Relaxed structures: KBaBi

The outermost plane of K on both faces of a (11-20) film of KBaBi was replaced by Rb or Au. The film has 24 atoms in its cell. They relaxed, at the in-plane lattice that an earlier step gave it.

A (11-20) film of KBaBi, about 12 Å thick, relaxed in PBEsol:
24
Lattice="7.415 0 0 0 10.4905 0 0 0 22.0877" pbc="T T F"
Ba 5.561 1.484 6.33
Ba 1.854 9.006 6.33
Bi 1.854 1.889 6.571
K 0 5.245 6.629
K 3.708 5.245 6.629
Bi 5.561 8.601 6.571
Bi 5.561 3.441 9.41
Bi 1.854 7.049 9.41
K 0 0 9.52
K 3.708 0 9.52
Ba 1.854 3.516 9.591
Ba 5.561 6.974 9.591
Ba 5.561 1.729 12.496
Ba 1.854 8.761 12.496
K 0 5.245 12.568
K 3.708 5.245 12.568
Bi 1.854 1.804 12.678
Bi 5.561 8.686 12.678
K 0 0 15.459
K 3.708 0 15.459
Bi 5.561 3.356 15.516
Bi 1.854 7.134 15.516
Ba 1.854 3.761 15.758
Ba 5.561 6.73 15.758

A (11-20) film of KBaBi, about 12 Å thick, with Rb for the outermost K, relaxed in PBEsol:
24
Lattice="7.415 0 0 0 10.4905 0 0 0 22.4281" pbc="T T F"
Ba 5.561 1.484 6.517
Ba 1.854 9.007 6.517
Rb 0 5.245 6.64
Rb 3.708 5.245 6.64
Bi 1.854 1.858 6.747
Bi 5.561 8.633 6.747
Bi 5.561 3.43 9.591
Bi 1.854 7.061 9.591
K 0 0 9.701
K 3.708 0 9.701
Ba 1.854 3.525 9.747
Ba 5.561 6.966 9.747
Ba 5.561 1.72 12.681
K 0 5.245 12.727
K 3.708 5.245 12.727
Ba 1.854 8.77 12.681
Bi 1.854 1.815 12.837
Bi 5.561 8.675 12.837
Bi 5.561 3.387 15.681
Bi 1.854 7.103 15.681
Rb 0 0 15.789
Rb 3.708 0 15.789
Ba 1.854 3.761 15.911
Ba 5.561 6.729 15.911

A (11-20) film of KBaBi, about 12 Å thick, with Au for the outermost K, relaxed in PBEsol:
24
Lattice="7.415 0 0 0 10.4905 0 0 0 22.4281" pbc="T T F"
Ba 5.561 1.845 6.461
Ba 1.854 8.645 6.461
Bi 1.854 1.628 6.882
Bi 5.561 8.863 6.882
Au 0 5.245 8.202
Au 3.708 5.245 8.202
Bi 5.561 3.53 9.549
Bi 1.854 6.96 9.549
K 0 0 9.594
K 3.708 0 9.594
Ba 1.854 3.342 9.754
Ba 5.561 7.149 9.754
Ba 5.561 1.904 12.674
Ba 1.854 8.587 12.674
K 0 5.245 12.834
K 3.708 5.245 12.834
Bi 1.854 1.715 12.879
Bi 5.561 8.776 12.879
Au 0 0 14.227
Au 3.708 0 14.227
Bi 5.561 3.618 15.546
Bi 1.854 6.873 15.546
Ba 1.854 3.4 15.967
Ba 5.561 7.091 15.967
